Crystal record: CrFeB2 (I41md)

The starting structure is that of CrB (I4_1/amd), with half of the Cr replaced by Fe in one ordered arrangement.

Method
We optimised the atoms and lattice with plane-wave PBE in VASP, keeping the symmetry. For comparison we relaxed it with the machine-learned potential SevenNet-l3i5.

Computing times, on virtual CPUs of a shared server
Method | k-points | One run
PBE (VASP) | 12×12×12 | 2.4 min on 4 CPUs
SevenNet-l3i5 | n/a | 1.4 s on 1 CPU
One run is the wall time to compute the 8-atom cell from scratch, at fixed geometry with those k-points, plus any analysis of its bands, orbitals and charges, which differs between methods.

The density of states is a broadened average over interpolated bands, and can be 20% or more from the value at the Fermi level itself. Bulk CrFeB2 was computed with parallel spins. At its relaxed geometry under PBE, one antiparallel start ends within 15 meV per magnetic atom, so the true order is left open. The k-mesh alone can make changes of about 3% in the density of states, so its trend here is hardly resolved.

Structure
The crystal is tetragonal (I41md). Its primitive cell in JSON:
{"lattice_angstrom": [[2.0715, 0.0, 2.0715], [2.0715, 0.0, -2.0715], [0.0, 7.6793, 2.0715]], "species": ["B", "B", "B", "B", "Cr", "Cr", "Fe", "Fe"], "fractional": [[0.091, 0.909, 0.818], [0.841, 0.659, 0.318], [0.159, 0.341, 0.6821], [0.409, 0.591, 0.1821], [0.304, 0.196, 0.392], [0.554, 0.446, 0.892], [0.946, 0.054, 0.1079], [0.696, 0.804, 0.6079]]}

Stability
At 0 K, SevenNet-l3i5 finds no imaginary vibration in a supercell of 32 atoms.

Properties
Property | PBE | SevenNet-l3i5
Formation energy (eV/atom) | −0.430 | −0.479
Spin moment per atom (μB) | 0.48 | n/a
Volume per atom (Å³) | 8.24 | 8.28
Bulk modulus (GPa) | n/a | 256
Density of states at E_F (states/eV per atom) | 0.55 | n/a

It has no band gap in PBE, and the states at the Fermi level are mainly Cr d and Fe d.